Relaxed structures: Zn3S2Se

One point defect at a time was put into Zn3S2Se: Se vacancy; Zn interstitial; H interstitial. The perfect cell has 48 atoms. Its lattice was held, and the atoms relaxed.

Zn3S2Se (P63mc), relaxed in r2SCAN+rVV10:
{"group": "P6_3mc", "cell": {"a": 3.855, "c": 18.991}, "sites": [["S", "2b", "1/3", "2/3", 0.2104], ["S", "2b", "1/3", "2/3", 0.8726], ["Se", "2b", "1/3", "2/3", 0.5427], ["Zn", "2b", "1/3", "2/3", 0.3332], ["Zn", "2b", "1/3", "2/3", 0.6714], ["Zn", "2b", "1/3", "2/3", 0.9948]]}

A neutral Se vacancy in Zn3S2Se (P63mc), 48-atom cell, relaxed in r2SCAN:
{"group": "P3m1", "cell": {"a": 7.74, "c": 19.072}, "sites": [["S", "1a", 0, 0, 0.2078], ["S", "1a", 0, 0, 0.8707], ["S", "1c", "2/3", "1/3", 0.3744], ["S", "1c", "2/3", "1/3", 0.7092], ["S", "3d", 0.0007, 0.5003, 0.2121], ["S", "3d", 0.1638, 0.3275, 0.374], ["S", "3d", 0.1688, 0.3376, 0.708], ["S", "3d", 0.5003, 0.0005, 0.8717], ["Se", "1c", "2/3", "1/3", 0.0432], ["Se", "3d", 0.009, 0.5045, 0.5382], ["Se", "3d", 0.1668, 0.3337, 0.0421], ["Zn", "1a", 0, 0, 0.3298], ["Zn", "1a", 0, 0, 0.6918], ["Zn", "1a", 0, 0, 0.9947], ["Zn", "1c", "2/3", "1/3", 0.1735], ["Zn", "1c", "2/3", "1/3", 0.4986], ["Zn", "1c", "2/3", "1/3", 0.8318], ["Zn", "3d", 0.0003, 0.5001, 0.3367], ["Zn", "3d", 0.1325, 0.265, 0.4974], ["Zn", "3d", 0.1677, 0.3354, 0.172], ["Zn", "3d", 0.168, 0.3361, 0.8324], ["Zn", "3d", 0.5003, 0.0007, 0.9948], ["Zn", "3d", 0.5034, 0.0067, 0.6645]]}

A neutral Se vacancy in Zn3S2Se (P63mc), 48-atom cell, relaxed in PBEsol:
{"group": "P3m1", "cell": {"a": 7.693, "c": 18.953}, "sites": [["S", "1a", 0, 0, 0.2077], ["S", "1a", 0, 0, 0.8707], ["S", "1c", "2/3", "1/3", 0.3747], ["S", "1c", "2/3", "1/3", 0.709], ["S", "3d", 0.0007, 0.5003, 0.2124], ["S", "3d", 0.1636, 0.3273, 0.3743], ["S", "3d", 0.1691, 0.3382, 0.7078], ["S", "3d", 0.5002, 0.0005, 0.8715], ["Se", "1c", "2/3", "1/3", 0.0435], ["Se", "3d", 0.0104, 0.5052, 0.5379], ["Se", "3d", 0.1669, 0.3338, 0.0423], ["Zn", "1a", 0, 0, 0.3298], ["Zn", "1a", 0, 0, 0.6907], ["Zn", "1a", 0, 0, 0.9945], ["Zn", "1c", "2/3", "1/3", 0.1738], ["Zn", "1c", "2/3", "1/3", 0.499], ["Zn", "1c", "2/3", "1/3", 0.8317], ["Zn", "3d", 0.0002, 0.5001, 0.337], ["Zn", "3d", 0.1319, 0.2638, 0.4976], ["Zn", "3d", 0.1678, 0.3356, 0.1722], ["Zn", "3d", 0.1678, 0.3356, 0.8321], ["Zn", "3d", 0.5004, 0.0007, 0.9945], ["Zn", "3d", 0.5034, 0.0067, 0.6645]]}

A neutral Se vacancy in Zn3S2Se (P63mc), 48-atom cell, relaxed in r2SCAN+rVV10:
{"group": "P3m1", "cell": {"a": 7.709, "c": 18.991}, "sites": [["S", "1a", 0, 0, 0.2078], ["S", "1a", 0, 0, 0.8707], ["S", "1c", "2/3", "1/3", 0.3745], ["S", "1c", "2/3", "1/3", 0.7091], ["S", "3d", 0.0008, 0.5004, 0.2124], ["S", "3d", 0.1636, 0.3272, 0.3746], ["S", "3d", 0.1688, 0.3375, 0.7076], ["S", "3d", 0.5002, 0.0003, 0.8715], ["Se", "1c", "2/3", "1/3", 0.0434], ["Se", "3d", 0.0096, 0.5048, 0.538], ["Se", "3d", 0.1669, 0.3338, 0.0422], ["Zn", "1a", 0, 0, 0.3297], ["Zn", "1a", 0, 0, 0.6893], ["Zn", "1a", 0, 0, 0.9946], ["Zn", "1c", "2/3", "1/3", 0.1738], ["Zn", "1c", "2/3", "1/3", 0.4986], ["Zn", "1c", "2/3", "1/3", 0.8318], ["Zn", "3d", 0.0006, 0.5003, 0.3371], ["Zn", "3d", 0.1316, 0.2632, 0.4981], ["Zn", "3d", 0.1678, 0.3356, 0.832], ["Zn", "3d", 0.1678, 0.3357, 0.172], ["Zn", "3d", 0.5004, 0.0007, 0.9946], ["Zn", "3d", 0.5033, 0.0067, 0.6644]]}

A neutral Zn interstitial in Zn3S2Se (P63mc), 48-atom cell, relaxed in r2SCAN:
{"group": "P3m1", "cell": {"a": 7.74, "c": 19.072}, "sites": [["S", "1a", 0, 0, 0.2097], ["S", "1a", 0, 0, 0.8605], ["S", "1c", "2/3", "1/3", 0.3784], ["S", "1c", "2/3", "1/3", 0.7093], ["S", "3d", 0.1658, 0.3316, 0.3742], ["S", "3d", 0.1676, 0.3352, 0.7086], ["S", "3d", 0.5003, 0.0006, 0.8715], ["S", "3d", 0.5046, 0.0091, 0.217], ["Se", "1a", 0, 0, 0.5439], ["Se", "1c", "2/3", "1/3", 0.045], ["Se", "3d", 0.0018, 0.5009, 0.543], ["Se", "3d", 0.1588, 0.3176, 0.0378], ["Zn", "1a", 0, 0, 0.3328], ["Zn", "1a", 0, 0, 0.6721], ["Zn", "1a", 0, 0, 0.9786], ["Zn", "1b", "1/3", "2/3", 0.1033], ["Zn", "1c", "2/3", "1/3", 0.1757], ["Zn", "1c", "2/3", "1/3", 0.499], ["Zn", "1c", "2/3", "1/3", 0.8314], ["Zn", "3d", 0.0001, 0.5, 0.6704], ["Zn", "3d", 0.1657, 0.3314, 0.4957], ["Zn", "3d", 0.1695, 0.339, 0.8304], ["Zn", "3d", 0.17, 0.34, 0.1752], ["Zn", "3d", 0.5017, 0.0033, 0.9936], ["Zn", "3d", 0.5017, 0.0035, 0.3385]]}

A neutral Zn interstitial in Zn3S2Se (P63mc), 48-atom cell, relaxed in PBEsol:
{"group": "P3m1", "cell": {"a": 7.693, "c": 18.953}, "sites": [["S", "1a", 0, 0, 0.2102], ["S", "1a", 0, 0, 0.8589], ["S", "1c", "2/3", "1/3", 0.3777], ["S", "1c", "2/3", "1/3", 0.7098], ["S", "3d", 0.1659, 0.3319, 0.374], ["S", "3d", 0.1678, 0.3356, 0.7086], ["S", "3d", 0.5002, 0.0004, 0.8721], ["S", "3d", 0.5038, 0.0075, 0.2161], ["Se", "1a", 0, 0, 0.5442], ["Se", "1c", "2/3", "1/3", 0.0451], ["Se", "3d", 0.0016, 0.5008, 0.543], ["Se", "3d", 0.1576, 0.3151, 0.0384], ["Zn", "1a", 0, 0, 0.3334], ["Zn", "1a", 0, 0, 0.6727], ["Zn", "1a", 0, 0, 0.9768], ["Zn", "1b", "1/3", "2/3", 0.1034], ["Zn", "1c", "2/3", "1/3", 0.1755], ["Zn", "1c", "2/3", "1/3", 0.4984], ["Zn", "1c", "2/3", "1/3", 0.8321], ["Zn", "3d", 0.1657, 0.3313, 0.4955], ["Zn", "3d", 0.1687, 0.3375, 0.1747], ["Zn", "3d", 0.1701, 0.3402, 0.8306], ["Zn", "3d", 0.5001, 0.0002, 0.6706], ["Zn", "3d", 0.5008, 0.0015, 0.9946], ["Zn", "3d", 0.5016, 0.0032, 0.338]]}

A neutral Zn interstitial in Zn3S2Se (P63mc), 48-atom cell, relaxed in r2SCAN+rVV10:
{"group": "P3m1", "cell": {"a": 7.709, "c": 18.991}, "sites": [["S", "1a", 0, 0, 0.2096], ["S", "1a", 0, 0, 0.8598], ["S", "1c", "2/3", "1/3", 0.3784], ["S", "1c", "2/3", "1/3", 0.7094], ["S", "3d", 0.1658, 0.3315, 0.3741], ["S", "3d", 0.1677, 0.3354, 0.7086], ["S", "3d", 0.5003, 0.0006, 0.8717], ["S", "3d", 0.5044, 0.0088, 0.2168], ["Se", "1a", 0, 0, 0.5441], ["Se", "1c", "2/3", "1/3", 0.0452], ["Se", "3d", 0.0019, 0.501, 0.543], ["Se", "3d", 0.1583, 0.3166, 0.038], ["Zn", "1a", 0, 0, 0.3328], ["Zn", "1a", 0, 0, 0.6723], ["Zn", "1a", 0, 0, 0.9778], ["Zn", "1b", "1/3", "2/3", 0.103], ["Zn", "1c", "2/3", "1/3", 0.1756], ["Zn", "1c", "2/3", "1/3", 0.499], ["Zn", "1c", "2/3", "1/3", 0.8316], ["Zn", "3d", 0.1656, 0.3312, 0.4956], ["Zn", "3d", 0.1698, 0.3395, 0.8305], ["Zn", "3d", 0.1698, 0.3396, 0.175], ["Zn", "3d", 0.5, 0, 0.6704], ["Zn", "3d", 0.5015, 0.0029, 0.994], ["Zn", "3d", 0.5017, 0.0034, 0.3385]]}

A neutral H interstitial in Zn3S2Se (P63mc), 48-atom cell, relaxed in r2SCAN:
{"group": "P3m1", "cell": {"a": 7.74, "c": 19.072}, "sites": [["H", "1b", "1/3", "2/3", 0.266], ["S", "1a", 0, 0, 0.3705], ["S", "1a", 0, 0, 0.7092], ["S", "1b", "1/3", "2/3", 0.1952], ["S", "1b", "1/3", "2/3", 0.8703], ["S", "3d", 0.3312, 0.1656, 0.2084], ["S", "3d", 0.3334, 0.1667, 0.8698], ["S", "3d", 0.5, 0.0001, 0.7086], ["S", "3d", 0.5047, 0.0095, 0.3719], ["Se", "1a", 0, 0, 0.0389], ["Se", "1b", "1/3", "2/3", 0.5393], ["Se", "3d", 0.3303, 0.1652, 0.5426], ["Se", "3d", 0.5006, 0.0012, 0.0391], ["Zn", "1a", 0, 0, 0.1668], ["Zn", "1a", 0, 0, 0.4925], ["Zn", "1a", 0, 0, 0.8315], ["Zn", "1b", "1/3", "2/3", 0.387], ["Zn", "1b", "1/3", "2/3", 0.6702], ["Zn", "1b", "1/3", "2/3", 0.9917], ["Zn", "3d", 0.3322, 0.1661, 0.3316], ["Zn", "3d", 0.3324, 0.1662, 0.991], ["Zn", "3d", 0.3332, 0.1666, 0.6714], ["Zn", "3d", 0.5001, 0.0002, 0.8309], ["Zn", "3d", 0.5044, 0.0088, 0.4951], ["Zn", "3d", 0.5086, 0.0171, 0.1666]]}

A neutral H interstitial in Zn3S2Se (P63mc), 48-atom cell, relaxed in PBEsol:
{"group": "P3m1", "cell": {"a": 7.693, "c": 18.953}, "sites": [["H", "1b", "1/3", "2/3", 0.2681], ["S", "1a", 0, 0, 0.3705], ["S", "1a", 0, 0, 0.7092], ["S", "1b", "1/3", "2/3", 0.1956], ["S", "1b", "1/3", "2/3", 0.8702], ["S", "3d", 0.0002, 0.5001, 0.7085], ["S", "3d", 0.331, 0.1655, 0.2084], ["S", "3d", 0.3335, 0.1668, 0.8696], ["S", "3d", 0.5051, 0.0102, 0.3716], ["Se", "1a", 0, 0, 0.039], ["Se", "1b", "1/3", "2/3", 0.5391], ["Se", "3d", 0.3302, 0.1651, 0.5427], ["Se", "3d", 0.5006, 0.0012, 0.0392], ["Zn", "1a", 0, 0, 0.1669], ["Zn", "1a", 0, 0, 0.4923], ["Zn", "1a", 0, 0, 0.8316], ["Zn", "1b", "1/3", "2/3", 0.3864], ["Zn", "1b", "1/3", "2/3", 0.6702], ["Zn", "1b", "1/3", "2/3", 0.9917], ["Zn", "3d", 0, 0.5, 0.8309], ["Zn", "3d", 0.3314, 0.1657, 0.3314], ["Zn", "3d", 0.3325, 0.1663, 0.9909], ["Zn", "3d", 0.333, 0.1665, 0.6715], ["Zn", "3d", 0.5044, 0.0089, 0.4947], ["Zn", "3d", 0.5079, 0.0158, 0.1669]]}

A neutral H interstitial in Zn3S2Se (P63mc), 48-atom cell, relaxed in r2SCAN+rVV10:
{"group": "P3m1", "cell": {"a": 7.709, "c": 18.991}, "sites": [["H", "1b", "1/3", "2/3", 0.2674], ["S", "1a", 0, 0, 0.3704], ["S", "1a", 0, 0, 0.7092], ["S", "1b", "1/3", "2/3", 0.1961], ["S", "1b", "1/3", "2/3", 0.8702], ["S", "3d", 0.3308, 0.1654, 0.2083], ["S", "3d", 0.3334, 0.1667, 0.8699], ["S", "3d", 0.5001, 0.0002, 0.7086], ["S", "3d", 0.5048, 0.0096, 0.3714], ["Se", "1a", 0, 0, 0.0388], ["Se", "1b", "1/3", "2/3", 0.5396], ["Se", "3d", 0.3304, 0.1652, 0.5424], ["Se", "3d", 0.5005, 0.001, 0.0394], ["Zn", "1a", 0, 0, 0.1666], ["Zn", "1a", 0, 0, 0.4923], ["Zn", "1a", 0, 0, 0.8316], ["Zn", "1b", "1/3", "2/3", 0.3879], ["Zn", "1b", "1/3", "2/3", 0.6703], ["Zn", "1b", "1/3", "2/3", 0.9917], ["Zn", "3d", 0.3321, 0.1661, 0.3314], ["Zn", "3d", 0.3326, 0.1663, 0.9911], ["Zn", "3d", 0.3332, 0.1666, 0.6713], ["Zn", "3d", 0.5002, 0.0004, 0.8309], ["Zn", "3d", 0.5043, 0.0085, 0.4946], ["Zn", "3d", 0.5082, 0.0164, 0.167]]}
